Hf2TiN2 (P2/m)

This crystal was built from Hf2ZrN2 (P2/m; itself made from Hf3N2 by substitution) by replacing Zr by Ti.

PBEsol: plane-wave DFT (GPAW), gave the structure
PET-MAD-S 1.6: machine-learned potential, relaxed for itself
LAK: meta-GGA DFT (VASP), at the PBEsol geometry

Computing times, on virtual CPUs of a shared server
Method | k-points | One run
PBEsol (GPAW) | 6×10×4 | 3.1 min on 8 CPUs
LAK (VASP) | 6×10×4 | not given
PET-MAD-S 1.6 | n/a | under 1 s on 1 CPU
One run is the wall time to compute the 10-atom cell from scratch, at fixed geometry with those k-points, plus any analysis of its bands, orbitals and charges, which differs between methods.

The density of states is a broadened average over interpolated bands, and can be 20% or more from the value at the Fermi level itself. The k-mesh alone can make changes of about 3% in the density of states, so its trend here is hardly resolved.

The crystal is monoclinic, P2/m (No. 10), with a = 5.413 Å, b = 3.140 Å, c = 7.719 Å, β = 102.4°. Its sites are N 2m (0.390, 0, 0.174), 2n (0.116, 1/2, 0.825); Ti 2m (0.232, 0, 0.674); Hf 1a (0, 0, 0), 2n (0.267, 1/2, 0.347), 1e (1/2, 1/2, 0).

Property | Method and value
Formation energy (eV/atom) | PBEsol gives −1.584, PET-MAD-S 1.6 gives −1.594
Volume per atom (Å³) | PBEsol gives 12.82, PET-MAD-S 1.6 gives 13.02
Bulk modulus (GPa) | PET-MAD-S 1.6 gives 185
Density of states within 0.4 eV of E_F (states/eV per atom) | PBEsol gives 0.45, LAK gives 0.33

It has no band gap in PBEsol, and the states at the Fermi level are mainly Ti d and Hf d.

At 0 K, PET-MAD-S 1.6 finds no imaginary vibration in a supercell of 80 atoms.